Computed properties of CuBi2 (I4/mmm)

This crystal was derived from CuIn2 (Fmmm; itself made from In by substitution) by replacing In by Bi.

VASP relaxed the cell in PBE+D3(BJ), with PBE PAW potentials (Cu, Bi_d), a 500 eV cutoff, Gaussian smearing of 0.1 eV.

Computing times, on virtual CPUs of a shared server
Method | k-points | One run
PBE+D3(BJ) (VASP) | 12×12×12 | 1.7 min on 1 CPU
One run is the wall time to compute the 3-atom cell from scratch, at fixed geometry with those k-points, plus any analysis of its bands, orbitals and charges, which differs between methods.

A machine-learned potential finds that this structure, once disturbed, distorts and gains at least 63 meV per atom. The density of states is a broadened average over interpolated bands, and can be 20% or more from the value at the Fermi level itself. The Fermi velocity is from interpolated bands, which at times puts it 10 to 20% too low.

The crystal is tetragonal (I4/mmm). Its primitive cell in POSCAR format:
CuBi2
1.0
2.3943 2.3943 0
-2.3943 2.3943 0
2.3943 0 6.2607
Cu Bi
1 2
Direct
0 0 0
0.3643 0.6357 0.2714
0.6357 0.3643 0.7286

At 0 K, PBE+D3(BJ) finds no imaginary vibration at the zone centre. In PBE+D3(BJ) it is unstable against its elements.

Property | PBE+D3(BJ)
Formation energy (eV/atom) | 0.182
Volume per atom (Å³) | 23.93
Density of states at E_F (states/eV per atom) | 0.53
Highest phonon at Γ (cm⁻¹) | 108
Mean Fermi velocity (10⁵ m/s) | 8.8

It has no band gap in PBE+D3(BJ), and the states at the Fermi level are mainly Bi p and Cu d.